Crystal record: FePtPdNi (P2/m)

The starting structure is that of FePt (P4/mmm), with 1/2 of the Fe replaced by Ni and 1/2 of the Pt replaced by Pd in one ordered arrangement.

We optimised the atoms and lattice with plane-wave PBEsol in GPAW, keeping the symmetry. We then ran r2SCAN+rVV10 (VASP) on the result. For comparison we relaxed it with the machine-learned potential PET-OMat-S.

Computing times, on virtual CPUs of a shared server
Method | k-points | One run
PBEsol (GPAW) | 8×13×8 | 6.6 min on 8 CPUs
r2SCAN+rVV10 (VASP) | 8×13×8 | not given
PET-OMat-S | n/a | under 1 s on 1 CPU
One run is the wall time to compute the 4-atom cell from scratch, at fixed geometry with those k-points, plus any analysis of its bands, orbitals and charges, which differs between methods.

The density of states is a broadened average over interpolated bands, and can be 20% or more from the value at the Fermi level itself. The Fermi velocity is from interpolated bands, which at times puts it 10 to 20% too low. The spins were started parallel, and another order may lie lower. The k-mesh alone can make changes of about 3% in the density of states, so its trend here is hardly resolved.

{"space_group": "P2/m (No. 10)", "abc_angstrom": [4.51, 2.687, 4.525], "angles": [90, 107.18, 90], "sites": [["Fe", "1g", 0.5, 0, 0.5], ["Ni", "1a", 0, 0, 0], ["Pd", "1f", 0, 0.5, 0.5], ["Pt", "1e", 0.5, 0.5, 0]]}

At 0 K, PET-OMat-S finds no imaginary vibration in a supercell of 64 atoms.

Property | PBEsol | PET-OMat-S | r2SCAN+rVV10
Formation energy (eV/atom) | −0.087 | −0.126 | n/a
Spin moment per atom (μB) | 1.10 | n/a | 1.21
Volume per atom (Å³) | 13.10 | 13.14 | n/a
Bulk modulus (GPa) | n/a | 235 | n/a
Density of states at E_F (states/eV per atom) | 1.07 | n/a | 0.81
Mean Fermi velocity (10⁵ m/s) | 3.0 | n/a | 3.5

It has no band gap in PBEsol, and the states at the Fermi level are mainly Ni d and Fe d.